Crystal record: Ga4ISe2S (Cm)

This crystal was derived from In4TeSe2S (Cm; itself made from InTe by substitution) by replacing Te by I, then replacing In by Ga.

Method
Structure relaxed by PBE in the program VASP. Relaxed separately: the machine-learned potential PET-MAD-S 1.6.

Computing times, on virtual CPUs of a shared server
Method | k-points | One run
PBE (VASP) | 7×7×6 | 2.8 min on 4 CPUs
PET-MAD-S 1.6 | n/a | under 1 s on 1 CPU
One run is the wall time to compute the 8-atom cell from scratch, at fixed geometry with those k-points, plus any analysis of its bands, orbitals and charges, which differs between methods.

A machine-learned potential finds that this structure, once disturbed, distorts and gains at least 61 meV per atom. The density of states is a broadened average over interpolated bands, and can be 20% or more from the value at the Fermi level itself. The formation energy's elemental references include the I2 molecule and the S8 molecule.

Structure
data_Ga4ISe2S
_symmetry_space_group_name_H-M 'Cm'
_symmetry_Int_Tables_number 8
_cell_length_a 11.411
_cell_length_b 6.393
_cell_length_c 8.336
_cell_angle_alpha 90
_cell_angle_beta 131.79
_cell_angle_gamma 90
loop_
_atom_site_label
_atom_site_fract_x
_atom_site_fract_y
_atom_site_fract_z
S1 0.8685 0 0.552
Se1 0.186 0 0.5306
Se2 0.6627 0 0.834
Ga1 0.452 0.2533 0.907
Ga2 0.0213 0.2367 0.5446
I1 0.3362 0 0.18

Properties
Method | Formation energy (eV/atom) | Volume per atom (Å³) | Density of states at E_F (states/eV per atom)
PBE | −0.326 | 28.33 | 0.42
PET-MAD-S 1.6 | −0.365 | 27.21 | n/a

It has no band gap in PBE. Local-orbital LDA in the program SIESTA disagrees on the volume per atom, giving 23.83 Å³.

Stability
At 0 K, PET-MAD-S 1.6 finds it unstable, with imaginary vibration at the zone centre (down to 47i cm⁻¹).